Relaxed structures: Cd2SnO4

In Cd2SnO4, one Cd atom in 8 was replaced by Si, Zr or Ir. All runs used one cell of 28 atoms, in which the atoms and the lattice relaxed.

Si substituting for Cd in Cd2SnO4 (Pbam), 1 in 8, spin-polarized, relaxed in r2SCAN:
28
Lattice="0 0 6.4405 5.7378 0.1316 3.2203 0.2369 9.826 0" pbc="T T T"
O 2.311 3.076 1.715
O 0.938 7.935 1.67
O 1.149 0.532 3.22
Cd 3.079 1.618 3.22
Si 5.549 3.118 3.22
Cd 0.53 3.223 3.22
O 4.504 4.432 3.22
O 1.828 5.404 3.22
Cd 5.632 6.772 3.22
Cd 2.696 8.06 3.22
O 4.565 9.572 3.22
O 5.172 2.201 4.564
O 2.311 3.076 4.726
O 3.912 6.834 4.789
O 0.938 7.935 4.77
Sn 5.914 9.95 4.827
Sn 3.042 4.964 4.863
O 1.27 0.283 6.441
Cd 2.897 1.836 6.441
O 4.382 4.534 6.441
O 1.862 5.571 6.441
Cd 5.586 6.714 6.441
Cd 2.725 8.089 6.441
O 4.529 9.817 6.441
Sn 3.042 4.964 8.018
O 3.912 6.834 8.092
Sn 5.914 9.95 8.055
O 5.172 2.201 8.317

Si substituting for Cd in Cd2SnO4 (Pbam), 1 in 8, spin-polarized, relaxed in PBEsol:
28
Lattice="0 0 6.4458 5.7015 0.1368 3.2229 0.2438 9.8483 0" pbc="T T T"
O 2.287 3.078 1.701
O 0.926 7.933 1.67
O 1.18 0.48 3.223
Cd 3.066 1.653 3.223
Si 5.562 3.134 3.223
Cd 0.526 3.253 3.223
O 4.524 4.463 3.223
O 1.79 5.387 3.223
Cd 5.591 6.794 3.223
Cd 2.678 8.107 3.223
O 4.52 9.624 3.223
O 5.187 2.222 4.576
O 2.287 3.078 4.745
O 3.875 6.871 4.786
O 0.926 7.933 4.776
Sn 5.881 9.969 4.833
Sn 3.023 4.982 4.865
O 1.277 0.254 6.446
Cd 2.863 1.825 6.446
O 4.374 4.58 6.446
O 1.824 5.555 6.446
Cd 5.547 6.738 6.446
Cd 2.71 8.099 6.446
O 4.492 9.859 6.446
Sn 3.023 4.982 8.026
O 3.875 6.871 8.105
Sn 5.881 9.969 8.059
O 5.187 2.222 8.315

Si substituting for Cd in Cd2SnO4 (Pbam), 1 in 8, spin-polarized, relaxed in r2SCAN+D3(BJ)-ATM:
28
Lattice="0 0 6.4271 5.7221 0.1239 3.2136 0.2239 9.7933 0" pbc="T T T"
O 2.296 3.059 1.709
O 0.93 7.905 1.666
O 1.145 0.533 3.214
Cd 3.073 1.61 3.214
Si 5.537 3.106 3.214
Cd 0.523 3.209 3.214
O 4.488 4.417 3.214
O 1.81 5.382 3.214
Cd 5.606 6.74 3.214
Cd 2.68 8.035 3.214
O 4.539 9.529 3.214
O 5.151 2.188 4.556
O 2.296 3.059 4.718
O 3.892 6.811 4.78
O 0.93 7.905 4.761
Sn 5.886 9.909 4.816
Sn 3.024 4.944 4.852
O 1.268 0.288 6.427
Cd 2.903 1.828 6.427
O 4.363 4.51 6.427
O 1.844 5.547 6.427
Cd 5.562 6.683 6.427
Cd 2.711 8.064 6.427
O 4.502 9.77 6.427
Sn 3.024 4.944 8.002
Sn 5.886 9.909 8.038
O 3.892 6.811 8.074
O 5.151 2.188 8.299

Zr substituting for Cd in Cd2SnO4 (Pbam), 1 in 8, relaxed in r2SCAN:
28
Lattice="0 0 6.4826 5.5882 -0.0126 3.2413 -0.0226 10.0258 0" pbc="T T T"
O 1.901 3.059 1.526
O 0.822 8.191 1.585
O 1.207 0.536 3.241
Cd 3.039 1.719 3.241
Cd 0.318 3.284 3.241
O 4.127 4.307 3.241
O 1.529 5.333 3.241
Cd 5.315 6.815 3.241
Cd 2.49 8.229 3.241
O 4.245 9.659 3.241
O 4.853 2.038 4.754
Sn 5.587 0.026 4.852
Sn 2.802 4.95 4.865
O 3.598 6.83 4.859
O 0.822 8.191 4.897
O 1.901 3.059 4.956
O 1.144 0.811 6.483
Cd 3.208 1.77 6.483
Zr 0.34 3.121 6.483
O 4.027 4.476 6.483
O 1.323 5.163 6.483
Cd 5.322 6.764 6.483
Cd 2.552 8.223 6.483
O 4.22 9.75 6.483
Sn 5.587 0.026 8.113
Sn 2.802 4.95 8.1
O 3.598 6.83 8.107
O 4.853 2.038 8.211

Zr substituting for Cd in Cd2SnO4 (Pbam), 1 in 8, relaxed in PBEsol:
28
Lattice="0 0 6.4835 5.5597 -0.0139 3.2417 -0.0249 10.0225 0" pbc="T T T"
O 1.891 3.048 1.525
O 0.823 8.176 1.578
O 1.22 0.511 3.242
Cd 3.021 1.727 3.242
Cd 0.317 3.283 3.242
O 4.113 4.302 3.242
O 1.5 5.324 3.242
Cd 5.293 6.801 3.242
Cd 2.473 8.23 3.242
O 4.198 9.668 3.242
O 4.822 2.044 4.76
Sn 5.555 0.021 4.852
Sn 2.788 4.95 4.865
O 3.586 6.84 4.853
O 0.823 8.176 4.905
O 1.891 3.048 4.958
O 1.134 0.834 6.483
Cd 3.193 1.771 6.483
Zr 0.336 3.113 6.483
O 4.029 4.5 6.483
O 1.3 5.146 6.483
Cd 5.295 6.757 6.483
Cd 2.542 8.209 6.483
O 4.175 9.75 6.483
Sn 5.555 0.021 8.115
Sn 2.788 4.95 8.102
O 3.586 6.84 8.114
O 4.822 2.044 8.207

Zr substituting for Cd in Cd2SnO4 (Pbam), 1 in 8, relaxed in r2SCAN+D3(BJ)-ATM:
28
Lattice="0 0 6.4695 5.5809 -0.0107 3.2347 -0.0193 9.9831 0" pbc="T T T"
O 1.906 3.043 1.525
O 0.819 8.146 1.582
O 1.209 0.527 3.235
Cd 3.037 1.712 3.235
Cd 0.322 3.271 3.235
O 4.127 4.299 3.235
O 1.527 5.314 3.235
Cd 5.303 6.783 3.235
Cd 2.484 8.198 3.235
O 4.24 9.619 3.235
O 4.85 2.034 4.746
Sn 5.578 0.024 4.842
O 3.592 6.812 4.849
O 1.906 3.043 4.945
Sn 2.801 4.934 4.855
O 0.819 8.146 4.888
O 1.146 0.801 6.469
Cd 3.207 1.763 6.469
Zr 0.344 3.109 6.469
O 4.027 4.464 6.469
O 1.324 5.142 6.469
Cd 5.312 6.736 6.469
Cd 2.543 8.194 6.469
O 4.218 9.705 6.469
Sn 5.578 0.024 8.097
Sn 2.801 4.934 8.084
O 3.592 6.812 8.09
O 4.85 2.034 8.193

Ir substituting for Cd in Cd2SnO4 (Pbam), 1 in 8, relaxed in r2SCAN:
28
Lattice="0 0 6.4362 5.5699 0.0152 3.2181 0.0275 10.0381 0" pbc="T T T"
O 1.791 3.177 1.489
O 0.904 8.234 1.598
O 1.151 0.58 3.218
Cd 2.967 1.782 3.218
Cd 0.333 3.299 3.218
O 4.132 4.357 3.218
O 1.592 5.467 3.218
Cd 5.362 6.703 3.218
Cd 2.564 8.212 3.218
O 4.285 9.618 3.218
O 4.711 1.952 4.719
Sn 2.844 4.991 4.833
O 3.757 6.848 4.794
O 0.904 8.234 4.838
Sn 5.533 10.048 4.842
O 1.791 3.177 4.948
O 1.128 0.876 6.436
Cd 3.16 1.905 6.436
Ir 0.3 2.731 6.436
O 4.04 4.406 6.436
O 1.73 5.728 6.436
Cd 5.379 6.827 6.436
Cd 2.57 8.086 6.436
O 4.187 9.722 6.436
Sn 2.844 4.991 8.039
Sn 5.533 10.048 8.031
O 3.757 6.848 8.078
O 4.711 1.952 8.153

Ir substituting for Cd in Cd2SnO4 (Pbam), 1 in 8, relaxed in PBEsol:
28
Lattice="0 0 6.4569 5.5415 0.0286 3.2284 0.0516 10.021 0" pbc="T T T"
O 1.754 3.186 1.463
O 0.936 8.224 1.609
O 1.093 0.632 3.228
Cd 2.933 1.728 3.228
Cd 0.364 3.262 3.228
O 4.208 4.377 3.228
O 1.624 5.459 3.228
Cd 5.367 6.678 3.228
Cd 2.578 8.161 3.228
O 4.25 9.6 3.228
O 4.652 1.977 4.699
O 3.787 6.842 4.811
O 0.936 8.224 4.847
Sn 2.867 4.977 4.851
Sn 5.51 10.046 4.852
O 1.754 3.186 4.994
O 1.106 0.908 6.457
Cd 3.138 1.92 6.457
Ir 0.268 2.745 6.457
O 4.063 4.387 6.457
O 1.772 5.753 6.457
Cd 5.387 6.826 6.457
Cd 2.584 8.072 6.457
O 4.152 9.734 6.457
Sn 2.867 4.977 8.063
O 3.787 6.842 8.103
Sn 5.51 10.046 8.062
O 4.652 1.977 8.215

Ir substituting for Cd in Cd2SnO4 (Pbam), 1 in 8, relaxed in r2SCAN+D3(BJ)-ATM:
28
Lattice="0 0 6.4234 5.5601 0.0164 3.2117 0.0298 9.9925 0" pbc="T T T"
O 1.799 3.157 1.486
O 0.894 8.186 1.593
O 1.152 0.568 3.212
Cd 2.967 1.769 3.212
Cd 0.338 3.28 3.212
O 4.141 4.347 3.212
O 1.592 5.439 3.212
Cd 5.35 6.667 3.212
Cd 2.552 8.18 3.212
O 4.269 9.584 3.212
O 4.708 1.952 4.714
Sn 2.843 4.972 4.824
O 3.744 6.829 4.783
O 0.894 8.186 4.831
Sn 5.523 10.001 4.831
O 1.799 3.157 4.938
O 1.128 0.863 6.423
Cd 3.156 1.892 6.423
Ir 0.306 2.722 6.423
O 4.049 4.405 6.423
O 1.726 5.696 6.423
Cd 5.363 6.788 6.423
Cd 2.56 8.057 6.423
O 4.177 9.68 6.423
Sn 2.843 4.972 8.023
Sn 5.523 10.001 8.015
O 4.708 1.952 8.133
O 3.744 6.829 8.064
